Relaxed structures: CdGa5Al5O16

One point defect at a time was put into CdGa5Al5O16: O vacancy (site 4 of 12); O vacancy (site 8 of 12); Ga vacancy (site 1 of 4). The perfect cell has 27 atoms. Its lattice was held, and the atoms relaxed.

CdGa5Al5O16 (Cm), relaxed in PBEsol:
{"group": "Cm", "cell": {"a": 10.111, "b": 5.849, "c": 9.864, "beta": 109.8}, "sites": [["Al", "2a", 0.1902, 0.5, 0.0763], ["Al", "2a", 0.2441, 0, 0.235], ["Al", "2a", 0.3078, 0, 0.9259], ["Al", "4b", 0.005, 0.2416, 0.7687], ["Cd", "2a", 0.3133, 0.5, 0.4374], ["Ga", "2a", 0.1898, 0, 0.5682], ["Ga", "2a", 0.2631, 0.5, 0.7733], ["Ga", "2a", 0.4965, 0, 0.4947], ["Ga", "4b", 0.4943, 0.252, 0.2316], ["O", "2a", 0.0948, 0.5, 0.3586], ["O", "2a", 0.1197, 0.5, 0.8734], ["O", "2a", 0.1228, 0, 0.8603], ["O", "2a", 0.1258, 0, 0.3635], ["O", "2a", 0.3668, 0, 0.1177], ["O", "2a", 0.3764, 0.5, 0.1326], ["O", "2a", 0.3925, 0, 0.6359], ["O", "2a", 0.3926, 0.5, 0.6647], ["O", "4b", 0.1174, 0.2672, 0.6335], ["O", "4b", 0.133, 0.2461, 0.1377], ["O", "4b", 0.3748, 0.2417, 0.8641], ["O", "4b", 0.3772, 0.2098, 0.3554]]}

CdGa5Al5O16 (Cm), relaxed in r2SCAN+D4:
{"group": "Cm", "cell": {"a": 10.064, "b": 5.821, "c": 9.826, "beta": 109.78}, "sites": [["Al", "2a", 0.19, 0.5, 0.0755], ["Al", "2a", 0.2442, 0, 0.2346], ["Al", "2a", 0.3082, 0, 0.9267], ["Al", "4b", 0.0051, 0.2413, 0.7693], ["Cd", "2a", 0.3136, 0.5, 0.4384], ["Ga", "2a", 0.1895, 0, 0.5677], ["Ga", "2a", 0.2633, 0.5, 0.7738], ["Ga", "2a", 0.4964, 0, 0.4945], ["Ga", "4b", 0.4942, 0.252, 0.2313], ["O", "2a", 0.0945, 0.5, 0.3584], ["O", "2a", 0.1198, 0.5, 0.8731], ["O", "2a", 0.1234, 0, 0.8607], ["O", "2a", 0.1255, 0, 0.3633], ["O", "2a", 0.3671, 0, 0.1177], ["O", "2a", 0.376, 0.5, 0.1324], ["O", "2a", 0.392, 0, 0.6354], ["O", "2a", 0.393, 0.5, 0.666], ["O", "4b", 0.1174, 0.2669, 0.6331], ["O", "4b", 0.1331, 0.2466, 0.1375], ["O", "4b", 0.3748, 0.2414, 0.8645], ["O", "4b", 0.3772, 0.2095, 0.3551]]}

A neutral O vacancy (site 4 of 12) in CdGa5Al5O16 (Cm), 27-atom cell, relaxed in r2SCAN:
26
Lattice="5.0445 -2.9181 0.0081 5.0445 2.9181 0.0081 -3.348 0 9.2687" pbc="T T T"
Al 6.723 0 0.739
O 3.289 0 1.089
O 5.939 -1.482 1.29
O 5.939 1.482 1.29
Ga 4.156 -1.551 2.11
Ga 4.156 1.551 2.11
Al 1.673 0 2.202
O 2.603 -1.238 3.306
O 4.756 0 3.262
O 2.603 1.238 3.306
O 0.093 0 3.412
Cd 6.664 0 4.069
Ga 3.371 0 4.571
Ga 0.031 0 5.286
O 4.128 -1.352 5.882
O 1.855 0 5.925
O 4.128 1.352 5.882
O 6.791 0 6.184
Al 2.531 -1.508 7.137
Al 2.531 1.508 7.137
Ga 5.118 0 7.166
O 0.894 -1.416 8.032
O -1.627 0 7.964
O 0.894 1.416 8.032
O 3.355 0 8.129
Al 0.01 0 8.592

A neutral O vacancy (site 4 of 12) in CdGa5Al5O16 (Cm), 27-atom cell, relaxed in PBEsol:
26
Lattice="5.0554 -2.9243 0.0077 5.0554 2.9243 0.0077 -3.356 0 9.2757" pbc="T T T"
Al 6.749 0 0.748
O 3.294 0 1.091
O 5.95 -1.489 1.285
O 5.95 1.489 1.285
Ga 4.168 -1.552 2.112
Ga 4.168 1.552 2.112
Al 1.675 0 2.202
O 2.606 -1.243 3.31
O 4.77 0 3.265
O 2.606 1.243 3.31
O 0.091 0 3.413
Cd 6.681 0 4.064
Ga 3.379 0 4.578
Ga 0.031 0 5.294
O 4.133 -1.354 5.889
O 1.861 0 5.934
O 4.133 1.354 5.889
O 6.804 0 6.177
Al 2.536 -1.509 7.14
Al 2.536 1.509 7.14
Ga 5.127 0 7.169
O 0.897 -1.424 8.041
O -1.636 0 7.969
O 0.897 1.424 8.041
O 3.36 0 8.136
Al 0.008 0 8.593

A neutral O vacancy (site 4 of 12) in CdGa5Al5O16 (Cm), 27-atom cell, relaxed in r2SCAN+D4:
26
Lattice="5.0321 -2.9107 0.0078 5.0321 2.9107 0.0078 -3.3404 0 9.2409" pbc="T T T"
Al 6.713 0 0.738
O 3.279 0 1.086
O 5.922 -1.479 1.28
O 5.922 1.479 1.28
Ga 4.144 -1.549 2.098
Ga 4.144 1.549 2.098
Al 1.667 0 2.194
O 4.743 0 3.249
O 2.595 -1.236 3.296
O 2.595 1.236 3.296
O 0.091 0 3.399
Cd 6.645 0 4.059
Ga 3.363 0 4.557
Ga 0.031 0 5.269
O 4.119 -1.349 5.864
O 1.85 0 5.908
O 4.119 1.349 5.864
O 6.775 0 6.165
Al 2.525 -1.503 7.118
Ga 5.106 0 7.145
Al 2.525 1.503 7.118
O -1.623 0 7.944
O 0.893 -1.415 8.013
O 0.893 1.415 8.013
O 3.348 0 8.105
Al 0.011 0 8.567

A neutral O vacancy (site 4 of 12) in CdGa5Al5O16 (Cm), 27-atom cell, relaxed in HSE06:
26
Lattice="5.0421 -2.9172 0.0086 5.0421 2.9172 0.0086 -3.3454 0 9.266" pbc="T T T"
Al 6.729 0 0.746
O 3.29 0 1.087
O 5.936 -1.479 1.295
O 5.936 1.479 1.295
Ga 4.158 -1.543 2.114
Ga 4.158 1.543 2.114
Al 1.673 0 2.203
O 2.602 -1.236 3.306
O 4.754 0 3.27
O 2.602 1.236 3.306
O 0.087 0 3.411
Cd 6.667 0 4.062
Ga 3.366 0 4.573
Ga 0.028 0 5.287
O 4.125 -1.352 5.88
O 1.852 0 5.921
O 4.125 1.352 5.88
O 6.786 0 6.179
Al 2.53 -1.507 7.134
Al 2.53 1.507 7.134
Ga 5.116 0 7.166
O 0.893 -1.415 8.024
O -1.625 0 7.957
O 0.893 1.415 8.024
O 3.356 0 8.128
Al 0.011 0 8.587

A neutral O vacancy (site 8 of 12) in CdGa5Al5O16 (Cm), 27-atom cell, relaxed in r2SCAN:
26
Lattice="5.0445 -2.9181 0.0081 5.0445 2.9181 0.0081 -3.348 0 9.2687" pbc="T T T"
Al 6.623 0.037 0.685
O 3.29 0.03 1.087
O 8.359 0.025 1.136
O 5.892 -1.461 1.242
O 5.85 1.524 1.223
Ga 4.182 -1.448 2.126
Al 1.639 0.028 2.151
Ga 4.171 1.497 2.176
O 2.558 -1.232 3.242
O 0.023 0.029 3.287
O 4.806 0.002 3.297
O 2.572 1.253 3.277
Cd 6.714 0.021 4.238
Ga 3.365 -0.02 4.554
Ga -0.011 0.049 5.191
O 3.922 -1.466 5.739
O 4.093 1.431 5.668
O 1.789 0.024 5.909
O 6.704 -0.137 6.373
Al 2.84 1.498 6.945
Al 2.532 -1.504 7.074
O -1.576 -0.005 7.937
Ga 5.479 -0.32 8.017
O 0.948 -1.378 8.089
O 3.314 0.052 8.08
Al 0.039 0.061 8.59

A neutral O vacancy (site 8 of 12) in CdGa5Al5O16 (Cm), 27-atom cell, relaxed in PBEsol:
26
Lattice="5.0554 -2.9243 0.0077 5.0554 2.9243 0.0077 -3.356 0 9.2757" pbc="T T T"
Al 6.635 0.035 0.688
O 3.296 0.029 1.088
O 8.382 0.022 1.128
O 5.904 -1.471 1.24
O 5.86 1.532 1.218
Ga 4.193 -1.453 2.127
Al 1.643 0.026 2.154
Ga 4.181 1.499 2.177
O 2.566 -1.24 3.249
O 0.027 0.028 3.292
O 4.824 0.001 3.3
O 2.579 1.255 3.283
Cd 6.733 0.017 4.231
Ga 3.38 -0.02 4.562
Ga -0.012 0.05 5.201
O 4.107 1.432 5.68
O 3.94 -1.461 5.756
O 1.796 0.03 5.924
O 6.713 -0.13 6.36
Al 2.833 1.501 6.948
Al 2.535 -1.507 7.077
O -1.592 -0.005 7.946
Ga 5.474 -0.316 8.015
O 0.95 -1.381 8.093
O 3.319 0.05 8.087
Al 0.037 0.063 8.587

A neutral O vacancy (site 8 of 12) in CdGa5Al5O16 (Cm), 27-atom cell, relaxed in r2SCAN+D4:
26
Lattice="5.0321 -2.9107 0.0078 5.0321 2.9107 0.0078 -3.3404 0 9.2409" pbc="T T T"
Al 6.606 0.038 0.68
O 3.282 0.031 1.083
O 8.339 0.025 1.127
O 5.877 -1.459 1.233
O 5.833 1.523 1.213
Ga 4.172 -1.444 2.117
Al 1.635 0.028 2.142
Ga 4.16 1.494 2.169
O 2.551 -1.231 3.232
O 0.023 0.029 3.277
O 4.796 0.002 3.286
O 2.564 1.251 3.268
Cd 6.697 0.022 4.228
Ga 3.358 -0.02 4.541
Ga -0.009 0.049 5.177
O 3.914 -1.463 5.724
O 4.085 1.426 5.654
O 1.785 0.024 5.893
O 6.683 -0.137 6.353
Al 2.83 1.492 6.925
Al 2.525 -1.501 7.054
O -1.576 -0.006 7.917
Ga 5.464 -0.32 7.996
O 0.945 -1.374 8.067
O 3.308 0.05 8.054
Al 0.04 0.064 8.561

A neutral O vacancy (site 8 of 12) in CdGa5Al5O16 (Cm), 27-atom cell, relaxed in HSE06:
26
Lattice="5.0421 -2.9172 0.0086 5.0421 2.9172 0.0086 -3.3454 0 9.266" pbc="T T T"
Al 6.622 0.036 0.688
O 3.29 0.027 1.086
O 8.354 0.024 1.141
O 5.89 -1.46 1.248
O 5.849 1.52 1.229
Ga 4.18 -1.448 2.128
Al 1.639 0.026 2.154
Ga 4.169 1.494 2.175
O 2.558 -1.232 3.246
O 0.022 0.028 3.289
O 4.802 0.001 3.3
O 2.572 1.25 3.277
Cd 6.711 0.018 4.227
Ga 3.361 -0.02 4.554
Ga -0.013 0.049 5.193
O 3.923 -1.463 5.74
O 4.087 1.432 5.667
O 1.787 0.026 5.908
O 6.705 -0.133 6.365
Al 2.838 1.498 6.942
Al 2.535 -1.504 7.069
O -1.574 -0.006 7.931
Ga 5.474 -0.311 8.004
O 0.95 -1.376 8.083
O 3.316 0.054 8.079
Al 0.04 0.061 8.586

A neutral Ga vacancy (site 1 of 4) in CdGa5Al5O16 (Cm), 27-atom cell, spin-polarized, relaxed in r2SCAN:
26
Lattice="5.0445 -2.9181 0.0081 5.0445 2.9181 0.0081 -3.348 0 9.2687" pbc="T T T"
Al 6.73 0 0.66
O 3.33 0 1.066
O 5.947 -1.458 1.317
O 8.398 0 1.263
O 5.947 1.458 1.317
Ga 4.21 -1.468 2.161
Al 1.683 0 2.159
Ga 4.21 1.468 2.161
O 2.594 -1.214 3.224
O 2.594 1.214 3.224
O 4.776 0 3.266
O 0.029 0 3.363
Cd 6.714 0 4.106
Ga -0.098 0 5.285
O 4.12 -1.406 5.987
O 4.12 1.406 5.987
O 1.703 0 6.07
O 6.821 0 6.167
Ga 5.076 0 7.008
Al 2.588 -1.515 7.113
Al 2.588 1.515 7.113
O 0.926 -1.425 8.005
O 0.926 1.425 8.005
O -1.657 0 8.06
O 3.347 0 8.117
Al 0.029 0 8.549

A neutral Ga vacancy (site 1 of 4) in CdGa5Al5O16 (Cm), 27-atom cell, spin-polarized, relaxed in PBEsol:
26
Lattice="5.0554 -2.9243 0.0077 5.0554 2.9243 0.0077 -3.356 0 9.2757" pbc="T T T"
Al 6.731 0 0.671
O 3.315 0 1.067
O 5.936 -1.479 1.287
O 8.412 0 1.26
O 5.936 1.479 1.287
Ga 4.205 -1.467 2.184
Al 1.673 0 2.171
Ga 4.205 1.467 2.184
O 2.578 -1.23 3.219
O 2.578 1.23 3.219
O 4.807 0 3.269
O 0.032 0 3.368
Cd 6.738 0 4.094
Ga 0.002 0 5.298
O 4.16 -1.428 6.024
O 1.753 0 6.049
O 4.16 1.428 6.024
O 6.823 0 6.16
Al 2.553 -1.477 7.069
Ga 5.095 0 7.068
Al 2.553 1.477 7.069
O 0.929 -1.45 8.047
O -1.658 0 8.017
O 0.929 1.45 8.047
O 3.343 0 8.121
Al 0.04 0 8.558

A neutral Ga vacancy (site 1 of 4) in CdGa5Al5O16 (Cm), 27-atom cell, spin-polarized, relaxed in r2SCAN+D4:
26
Lattice="5.0321 -2.9107 0.0078 5.0321 2.9107 0.0078 -3.3404 0 9.2409" pbc="T T T"
Al 6.71 0 0.656
O 3.32 0 1.065
O 5.929 -1.456 1.309
O 8.374 0 1.257
O 5.929 1.456 1.309
Ga 4.198 -1.464 2.154
Al 1.676 0 2.153
Ga 4.198 1.464 2.154
O 2.588 -1.206 3.221
O 2.588 1.206 3.221
O 4.768 0 3.26
O 0.028 0 3.352
Cd 6.706 0 4.092
Ga -0.095 0 5.266
O 4.109 -1.402 5.965
O 1.7 0 6.049
O 4.109 1.402 5.965
O 6.804 0 6.147
Ga 5.063 0 6.986
Al 2.581 -1.511 7.09
Al 2.581 1.511 7.09
O 0.924 -1.423 7.985
O -1.654 0 8.038
O 0.924 1.423 7.985
O 3.338 0 8.09
Al 0.029 0 8.525
